Relaxed structures: PbCd5S2Se4

One point defect at a time was put into PbCd5S2Se4: S vacancy (3-fold site); Se vacancy (site 2 of 4); Pb interstitial. The perfect cell has 36 atoms. Its lattice was held, and the atoms relaxed.

PbCd5S2Se4 (Cm), relaxed in HSE06:
{"group": "Cm", "cell": {"a": 18.865, "b": 4.311, "c": 8.821, "beta": 101.4}, "sites": [["Cd", "2a", 0.002, 0, 0.5248], ["Cd", "2a", 0.0064, 0, 0.993], ["Cd", "2a", 0.1603, 0.5, 0.3308], ["Cd", "2a", 0.161, 0.5, 0.813], ["Cd", "2a", 0.3358, 0, 0.6646], ["Pb", "2a", 0.3368, 0, 0.1857], ["S", "2a", 0.0865, 0, 0.79], ["S", "2a", 0.4294, 0, 0.4957], ["Se", "2a", 0.0763, 0, 0.2916], ["Se", "2a", 0.2352, 0.5, 0.1037], ["Se", "2a", 0.2494, 0.5, 0.6112], ["Se", "2a", 0.421, 0, 0.9457]]}

A neutral S vacancy (3-fold site) in PbCd5S2Se4 (Cm), 36-atom cell, relaxed in HSE06:
35
Lattice="1.8656 -4.3113 -8.6219 9.4317 -6.467 0.1337 -9.4317 -6.467 -0.1337" pbc="T T T"
Se -3.336 -12.881 -7.797
Se -3.309 -8.673 -7.753
Se 6.078 -10.768 -7.666
Pb -1.628 -10.796 -6.963
Pb 7.905 -8.609 -7.032
Pb -1.56 -6.457 -7.048
Se 2.742 -4.317 -6.062
Se 2.682 -12.907 -6.023
Se 2.653 -8.643 -6.02
Cd -5.184 -8.609 -5.778
Cd 4.239 -10.762 -5.712
Cd 4.249 -6.494 -5.653
S 9 -8.562 -4.288
S -0.418 -6.534 -4.32
Cd 0.77 -12.767 -4.052
Cd 0.87 -4.305 -4.092
Cd 0.754 -8.828 -4.019
Se -3.883 -8.761 -3.435
Cd -1.695 -10.775 -3.317
Se 5.416 -10.769 -3.272
Se 5.555 -6.331 -3.312
Cd -2.545 -6.51 -2.937
Cd 6.919 -8.574 -2.832
S -7.406 -6.476 -1.945
Cd -5.987 -8.652 -1.771
S 2.014 -8.61 -1.769
S 1.985 -4.311 -1.774
Cd 3.451 -6.433 -1.634
Cd 3.378 -10.778 -1.546
Se -1.331 -10.779 -0.599
Se -1.405 -2.15 -0.498
Se -1.523 -6.476 -0.416
Cd -9.287 -6.466 -0.175
Cd 0.107 -8.609 -0.021
Cd 0.077 -4.331 -0.029

A neutral S vacancy (3-fold site) in PbCd5S2Se4 (Cm), 36-atom cell, relaxed in PBEsol:
35
Lattice="1.8634 -4.2677 -8.5305 9.3352 -6.4015 0.1137 -9.3352 -6.4015 -0.1137" pbc="T T T"
Se -3.3 -12.758 -7.698
Se 6.008 -10.657 -7.598
Se -3.258 -8.574 -7.635
Pb 7.853 -8.527 -6.976
Pb -1.514 -6.376 -6.948
Pb -1.585 -10.694 -6.832
Se 2.715 -4.271 -6.005
Se 2.644 -12.778 -5.946
Se 2.617 -8.558 -5.94
Cd 4.199 -10.657 -5.655
Cd -5.126 -8.515 -5.693
Cd 4.208 -6.433 -5.597
S 8.925 -8.443 -4.273
S -0.393 -6.496 -4.26
Cd 0.856 -4.255 -4.06
Cd 0.719 -12.542 -4.011
Cd 0.717 -8.823 -3.972
Se -3.811 -8.702 -3.384
Cd -1.681 -10.672 -3.313
Se 5.528 -6.243 -3.288
Se 5.376 -10.661 -3.243
Cd -2.509 -6.448 -2.896
Cd 6.862 -8.486 -2.826
S -7.316 -6.409 -1.925
S 2.005 -8.526 -1.76
S 1.963 -4.268 -1.764
Cd -5.92 -8.568 -1.748
Cd 3.419 -6.366 -1.641
Cd 3.359 -10.669 -1.523
Se -1.307 -10.666 -0.631
Se -1.378 -2.132 -0.498
Se -1.506 -6.415 -0.397
Cd -9.182 -6.399 -0.173
Cd 0.122 -8.519 -0.019
Cd 0.083 -4.296 -0.019

A neutral S vacancy (3-fold site) in PbCd5S2Se4 (Cm), 36-atom cell, relaxed in r2SCAN:
35
Lattice="1.7835 -4.303 -8.5736 9.4083 -6.4545 0.2177 -9.4083 -6.4545 -0.2177" pbc="T T T"
Cd 1.888 -12.895 -8.569
Cd 1.846 -8.629 -8.567
Se -3.394 -12.859 -7.848
Se -3.351 -8.648 -7.787
Se 6.011 -10.747 -7.648
Pb -1.646 -6.435 -6.975
Pb -1.728 -10.782 -6.918
Pb 7.797 -8.591 -6.889
Se 2.614 -12.873 -5.965
Se 2.589 -8.638 -5.959
Se 2.688 -4.307 -6.02
Cd -5.225 -8.581 -5.821
Cd 4.197 -10.745 -5.69
Cd 4.185 -6.491 -5.619
S -0.394 -6.559 -4.272
S 8.994 -8.506 -4.158
Cd 0.828 -4.292 -4.051
Cd 0.679 -12.62 -4.008
Cd 0.679 -8.921 -3.971
Se -3.87 -8.752 -3.496
Cd -1.744 -10.76 -3.317
Se 5.407 -10.752 -3.254
Se 5.541 -6.314 -3.293
Cd -2.544 -6.498 -2.94
Cd 6.892 -8.56 -2.747
S -7.404 -6.456 -2.018
Cd -5.994 -8.631 -1.857
S 1.998 -8.605 -1.752
S 1.96 -4.301 -1.744
Cd 3.419 -6.423 -1.641
Cd 3.37 -10.761 -1.53
Se -1.359 -10.755 -0.59
Se -1.435 -2.149 -0.476
Se -1.54 -6.467 -0.406
Cd -9.278 -6.455 -0.246

A neutral Se vacancy (site 2 of 4) in PbCd5S2Se4 (Cm), 36-atom cell, relaxed in HSE06:
35
Lattice="1.8656 -4.3113 -8.6219 9.4317 -6.467 0.1337 -9.4317 -6.467 -0.1337" pbc="T T T"
Se -3.396 -12.928 -7.792
Se -3.316 -8.657 -7.777
Se 6.211 -10.761 -7.635
Pb -1.483 -6.5 -7.061
Pb -1.567 -10.799 -7.034
Pb 7.909 -8.578 -6.872
Cd 3.822 -6.475 -6.299
Se 2.799 -12.918 -6.073
Se 2.625 -8.749 -6.106
Se 2.627 -4.204 -6.063
Cd -5.115 -8.619 -5.802
Cd 4.353 -10.77 -5.683
S -0.42 -6.472 -4.348
S -0.572 -10.834 -4.248
Cd 0.891 -12.919 -4.12
S 8.89 -8.564 -4.105
Cd 0.819 -8.677 -3.971
Cd 0.82 -4.271 -3.975
Se -3.955 -8.766 -3.384
Se 5.499 -10.634 -3.247
Cd -2.534 -6.477 -2.947
Cd -2.697 -11.247 -2.78
Cd 6.762 -8.164 -2.641
S -7.387 -6.451 -1.948
Cd -6.054 -8.638 -1.756
S 2.206 -8.504 -1.82
Cd 4.041 -6.465 -1.753
S 2.194 -4.439 -1.823
Cd 3.412 -10.758 -1.589
Se -1.356 -10.709 -0.471
Se -1.399 -6.51 -0.513
Se -1.278 -2.171 -0.478
Cd 0.203 -4.425 -0.189
Cd 0.12 -12.862 -0.108
Cd 0.277 -8.568 -0.102

A neutral Se vacancy (site 2 of 4) in PbCd5S2Se4 (Cm), 36-atom cell, relaxed in PBEsol:
35
Lattice="1.8634 -4.2677 -8.5305 9.3352 -6.4015 0.1137 -9.3352 -6.4015 -0.1137" pbc="T T T"
Se -3.381 -12.807 -7.679
Se -3.28 -8.576 -7.68
Se 6.152 -10.656 -7.573
Pb -1.438 -6.443 -6.985
Pb -1.532 -10.707 -6.94
Pb 7.853 -8.484 -6.809
Cd 3.737 -6.406 -6.238
Se 2.788 -12.787 -6.01
Se 2.576 -8.684 -6.042
Se 2.58 -4.135 -5.993
Cd -5.042 -8.537 -5.705
Cd 4.328 -10.654 -5.617
S -0.409 -6.405 -4.303
S -0.584 -10.729 -4.19
Cd 0.888 -12.788 -4.096
S 8.777 -8.467 -4.068
Cd 0.808 -8.598 -3.922
Cd 0.801 -4.213 -3.923
Se -3.885 -8.704 -3.319
Se 5.478 -10.498 -3.215
Cd -2.509 -6.412 -2.911
Cd -2.693 -11.2 -2.732
Cd 6.665 -8.003 -2.615
S -7.298 -6.385 -1.926
S 2.217 -8.403 -1.813
Cd 4.037 -6.4 -1.755
S 2.203 -4.411 -1.814
Cd -5.981 -8.55 -1.723
Cd 3.395 -10.651 -1.592
Se -1.325 -10.589 -0.483
Se -1.372 -6.448 -0.508
Se -1.242 -2.152 -0.492
Cd 0.223 -4.384 -0.202
Cd 0.133 -12.728 -0.114
Cd 0.301 -8.476 -0.113

A neutral Se vacancy (site 2 of 4) in PbCd5S2Se4 (Cm), 36-atom cell, relaxed in r2SCAN:
35
Lattice="1.7835 -4.303 -8.5736 9.4083 -6.4545 0.2177 -9.4083 -6.4545 -0.2177" pbc="T T T"
Se -3.444 -12.903 -7.832
Se -3.362 -8.642 -7.839
Se 6.143 -10.738 -7.602
Pb -1.653 -10.776 -6.985
Pb -1.575 -6.492 -7.003
Pb 7.802 -8.559 -6.734
Cd 3.739 -6.461 -6.273
Se 2.556 -8.743 -6.064
Se 2.753 -12.894 -6.035
Se 2.562 -4.183 -6.018
Cd -5.134 -8.605 -5.851
Cd 4.304 -10.745 -5.646
S -0.423 -6.458 -4.307
S -0.591 -10.819 -4.198
Cd 0.869 -12.897 -4.085
S 8.846 -8.544 -3.967
Cd 0.783 -8.667 -3.92
Cd 0.785 -4.256 -3.918
Se -3.947 -8.767 -3.444
Se 5.486 -10.596 -3.228
Cd -2.566 -6.464 -2.956
Cd -2.735 -11.275 -2.784
Cd 6.698 -8.096 -2.557
S -7.384 -6.441 -2.002
Cd -6.052 -8.625 -1.83
S 2.205 -8.47 -1.797
Cd 4.055 -6.453 -1.753
S 2.19 -4.447 -1.788
Cd 3.388 -10.736 -1.593
Se -1.388 -10.678 -0.471
Se -1.431 -6.504 -0.512
Se -1.315 -2.17 -0.469
Cd 0.182 -4.423 -0.175
Cd 0.09 -12.834 -0.088
Cd 0.268 -8.548 -0.091

A neutral Pb interstitial in PbCd5S2Se4 (Cm), 36-atom cell, relaxed in HSE06:
37
Lattice="1.8656 -4.3113 -8.6219 9.4317 -6.467 0.1337 -9.4317 -6.467 -0.1337" pbc="T T T"
Se -3.465 -13.315 -8.318
Se -3.306 -8.809 -7.736
Pb -1.804 -11.112 -7.165
Pb -1.626 -6.481 -7.029
Se 6.8 -10.273 -6.457
Pb 8.153 -7.855 -6.255
Se 2.843 -12.916 -6.174
Se 2.683 -8.725 -6.171
Cd 4.255 -6.619 -6.191
Se 2.727 -4.425 -6.232
Cd -5.232 -8.715 -5.933
Cd 4.305 -10.723 -5.599
S -0.375 -10.703 -4.589
S -0.545 -6.621 -4.471
Cd 0.826 -4.505 -4.348
Cd 1.03 -12.748 -4.177
Se 6.179 -6.65 -4.247
Cd 0.965 -8.651 -4.07
S 9.33 -8.631 -3.975
Se -4.12 -8.77 -3.515
Cd -2.421 -10.861 -3.09
Se 5.352 -10.836 -3.11
Cd -2.636 -6.605 -2.964
Cd 7.032 -8.786 -2.827
Pb 3.443 -6.399 -2.621
Cd -6.386 -8.648 -2.048
S -7.522 -6.391 -1.958
S 1.71 -4.349 -1.96
S 1.951 -8.662 -1.715
Cd 3.314 -10.783 -1.428
Se -1.638 -10.836 -0.514
Se -1.58 -6.568 -0.505
Se -1.474 -2.2 -0.461
Cd 4.789 -5.202 -0.383
Cd -0.032 -12.917 -0.159
Cd -0.021 -8.708 -0.104
Cd -0.034 -4.428 -0.11

A neutral Pb interstitial in PbCd5S2Se4 (Cm), 36-atom cell, relaxed in PBEsol:
37
Lattice="1.8634 -4.2677 -8.5305 9.3352 -6.4015 0.1137 -9.3352 -6.4015 -0.1137" pbc="T T T"
Se -3.387 -13.189 -8.259
Se -3.272 -8.687 -7.627
Pb -1.809 -11.005 -7.008
Pb -1.566 -6.422 -6.932
Se 6.737 -10.181 -6.462
Pb -1.179 -14.178 -6.382
Cd 4.238 -6.589 -6.182
Se 2.725 -4.408 -6.151
Se 2.797 -12.769 -6.096
Se 2.63 -8.64 -6.092
Cd -5.199 -8.615 -5.859
Cd 4.277 -10.609 -5.574
S -0.438 -10.573 -4.464
S -0.539 -6.564 -4.365
Se 6.146 -6.599 -4.272
Cd 0.836 -4.485 -4.284
Cd 0.984 -12.59 -4.133
Cd 0.954 -8.574 -3.984
S 9.286 -8.553 -3.943
Se -4.1 -8.673 -3.465
Se 5.307 -10.724 -3.109
Cd -2.51 -10.795 -2.987
Cd 6.987 -8.706 -2.86
Cd -2.623 -6.544 -2.898
Pb 3.448 -6.343 -2.666
Cd -6.357 -8.552 -2.048
S -7.442 -6.304 -1.921
S 1.715 -4.334 -1.909
S 1.975 -8.54 -1.673
Cd 3.304 -10.663 -1.424
Se -1.574 -10.716 -0.472
Se -1.597 -6.501 -0.456
Cd 4.824 -5.112 -0.473
Se -1.454 -2.173 -0.487
Cd -0.008 -12.803 -0.142
Cd -0.001 -8.584 -0.095
Cd -0.053 -4.387 -0.108

A neutral Pb interstitial in PbCd5S2Se4 (Cm), 36-atom cell, relaxed in r2SCAN:
37
Lattice="1.7835 -4.303 -8.5736 9.4083 -6.4545 0.2177 -9.4083 -6.4545 -0.2177" pbc="T T T"
Se -3.462 -13.263 -8.374
Se -3.374 -8.753 -7.801
Pb -1.939 -11.059 -7.087
Pb -1.69 -6.499 -6.905
Se 6.752 -10.254 -6.459
Pb -1.273 -14.29 -6.43
Cd 4.217 -6.63 -6.187
Se 2.677 -4.438 -6.181
Se 2.78 -12.877 -6.132
Se 2.623 -8.715 -6.117
Cd -5.289 -8.693 -6
Cd 4.274 -10.705 -5.576
S -0.429 -10.672 -4.546
S -0.547 -6.611 -4.355
Cd 0.803 -4.497 -4.27
Se 6.117 -6.678 -4.214
Cd 0.965 -12.716 -4.145
Cd 0.937 -8.652 -3.997
S 9.275 -8.618 -3.888
Se -4.14 -8.763 -3.593
Cd -2.512 -10.89 -3.084
Se 5.319 -10.839 -3.087
Cd -2.677 -6.621 -2.92
Cd 6.977 -8.786 -2.759
Pb 3.413 -6.353 -2.62
Cd -6.389 -8.624 -2.123
S -7.532 -6.381 -2.022
S 1.676 -4.324 -1.877
S 1.968 -8.612 -1.673
Cd 3.275 -10.764 -1.433
Se -1.589 -10.806 -0.539
Se -1.626 -6.559 -0.462
Se -1.539 -2.187 -0.456
Cd 4.849 -5.169 -0.43
Cd -0.046 -12.917 -0.129
Cd -0.016 -8.661 -0.087
Cd -0.098 -4.408 -0.066
